Relaxed structures: NiZn2Cu5

In NiZn2Cu5, every Zn atom was replaced by Al, Rh, In or Au. Each began in the structure of NiZn2Cu5, and the atoms and the lattice relaxed within its symmetry.

NiZn2Cu5 (Pmmm), relaxed in SG4 (VASP):
{"group": "Pmmm", "cell": {"a": 2.556, "b": 5.061, "c": 7.234}, "sites": [["Cu", "1g", 0, 0.5, 0.5], ["Cu", "4v", 0.5, 0.2479, 0.2475], ["Ni", "1a", 0, 0, 0], ["Zn", "1c", 0, 0, 0.5], ["Zn", "1e", 0, 0.5, 0]]}

NiAl2Cu5 (Pmmm), relaxed in PBEsol (VASP):
{"group": "Pmmm", "cell": {"a": 2.7, "b": 5.122, "c": 6.897}, "sites": [["Al", "1c", 0, 0, 0.5], ["Al", "1e", 0, 0.5, 0], ["Cu", "1g", 0, 0.5, 0.5], ["Cu", "4v", 0.5, 0.2473, 0.248], ["Ni", "1a", 0, 0, 0]]}

NiAl2Cu5 (Pmmm), relaxed in SG4 (VASP):
{"group": "Pmmm", "cell": {"a": 2.696, "b": 5.127, "c": 6.915}, "sites": [["Al", "1c", 0, 0, 0.5], ["Al", "1e", 0, 0.5, 0], ["Cu", "1g", 0, 0.5, 0.5], ["Cu", "4v", 0.5, 0.2474, 0.248], ["Ni", "1a", 0, 0, 0]]}

NiRh2Cu5 (Pmmm), relaxed in PBEsol (VASP):
{"group": "Pmmm", "cell": {"a": 2.562, "b": 5.154, "c": 7.222}, "sites": [["Cu", "1g", 0, 0.5, 0.5], ["Cu", "4v", 0.5, 0.2476, 0.2479], ["Ni", "1a", 0, 0, 0], ["Rh", "1c", 0, 0, 0.5], ["Rh", "1e", 0, 0.5, 0]]}

NiRh2Cu5 (Pmmm), relaxed in SG4 (VASP):
{"group": "Pmmm", "cell": {"a": 2.563, "b": 5.157, "c": 7.225}, "sites": [["Cu", "1g", 0, 0.5, 0.5], ["Cu", "4v", 0.5, 0.2477, 0.248], ["Ni", "1a", 0, 0, 0], ["Rh", "1c", 0, 0, 0.5], ["Rh", "1e", 0, 0.5, 0]]}

NiAu2Cu5 (Pmmm), relaxed in PBEsol (VASP):
{"group": "Pmmm", "cell": {"a": 2.714, "b": 5.28, "c": 7.148}, "sites": [["Au", "1c", 0, 0, 0.5], ["Au", "1e", 0, 0.5, 0], ["Cu", "1g", 0, 0.5, 0.5], ["Cu", "4v", 0.5, 0.2457, 0.246], ["Ni", "1a", 0, 0, 0]]}

NiAu2Cu5 (Pmmm), relaxed in SG4 (VASP):
{"group": "Pmmm", "cell": {"a": 2.711, "b": 5.282, "c": 7.155}, "sites": [["Au", "1c", 0, 0, 0.5], ["Au", "1e", 0, 0.5, 0], ["Cu", "1g", 0, 0.5, 0.5], ["Cu", "4v", 0.5, 0.2459, 0.2461], ["Ni", "1a", 0, 0, 0]]}

NiAu2Cu5 (Pmmm), held on the lattice of NiZn2Cu5, relaxed in r2SCAN (VASP):
{"group": "Pmmm", "cell": {"a": 2.563, "b": 5.073, "c": 7.252}, "sites": [["Au", "1c", 0, 0, 0.5], ["Au", "1e", 0, 0.5, 0], ["Cu", "1g", 0, 0.5, 0.5], ["Cu", "4v", 0.5, 0.247, 0.2469], ["Ni", "1a", 0, 0, 0]]}

NiAu2Cu5 (Pmmm), held on the lattice of NiZn2Cu5, relaxed in PBEsol (VASP):
{"group": "Pmmm", "cell": {"a": 2.554, "b": 5.055, "c": 7.228}, "sites": [["Au", "1c", 0, 0, 0.5], ["Au", "1e", 0, 0.5, 0], ["Cu", "1g", 0, 0.5, 0.5], ["Cu", "4v", 0.5, 0.2473, 0.2472], ["Ni", "1a", 0, 0, 0]]}

NiAu2Cu5 (Pmmm), held on the lattice of NiZn2Cu5, relaxed in SG4 (VASP):
{"group": "Pmmm", "cell": {"a": 2.556, "b": 5.061, "c": 7.234}, "sites": [["Au", "1c", 0, 0, 0.5], ["Au", "1e", 0, 0.5, 0], ["Cu", "1g", 0, 0.5, 0.5], ["Cu", "4v", 0.5, 0.2473, 0.2472], ["Ni", "1a", 0, 0, 0]]}
